Crystal record: PbZn3S4 (R3m)

This crystal was modelled from PbCd3Te4 (R3m; itself made from CdTe by substitution) by replacing Te by S, then replacing Cd by Zn.

Method
The geometry is from PBEsol (VASP, 450 eV cutoff) under symmetry constraints. Values from the machine-learned potential MACE-MPA-0 follow a separate relaxation.

Computing times, on virtual CPUs of a shared server
Method | k-points | One run
PBEsol (VASP) | 7×7×7 | 3.5 min on 1 CPU
MACE-MPA-0 | n/a | under 1 s on 1 CPU
One run is the wall time to compute the 8-atom cell from scratch, at fixed geometry with those k-points, plus any analysis of its bands, orbitals and charges, which differs between methods.

A machine-learned potential finds that this structure, once disturbed, distorts and gains at least 46 meV per atom. Spin-orbit coupling is left out of the properties listed below, though the crystal holds Pb. The formation energy's elemental references include the S8 molecule. In PBEsol, the valence edge lies off the points of symmetry and was only roughly located, which at times puts the hole mass 10% or more off.

Structure
The crystal is trigonal (R3m). Its primitive cell in extended XYZ format, in Å:
8
Lattice="-3.8446 0 0 1.9223 -3.3295 0 1.9223 1.1098 13.8243" pbc="T T T"
Zn 0 -2.22 13.418
Zn 0 0 10.363
Zn 1.922 -1.11 7.311
S 0 -2.22 11.045
S 0 0 7.983
S -1.922 -1.11 4.941
S 0 -2.22 0.308
Pb 0 -2.22 3.385

Zn has 4 S at 2.32 to 2.38 Å; Pb has 4 S at 2.71 to 3.08 Å.

Properties
Property | PBEsol | MACE-MPA-0
Band gap (eV) | 0.65 | n/a
Formation energy (eV/atom) | −0.638 | −0.657
Volume per atom (Å³) | 22.12 | 23.23
Harmonic-mean electron mass (m_e) | 0.628 | n/a
Harmonic-mean hole mass (m_e) | 0.60 | n/a

In PBEsol the gap is indirect; the valence edge is mainly S p; the conduction edge is mainly Pb p and S p.

Stability
At 0 K, MACE-MPA-0 finds it unstable against strain.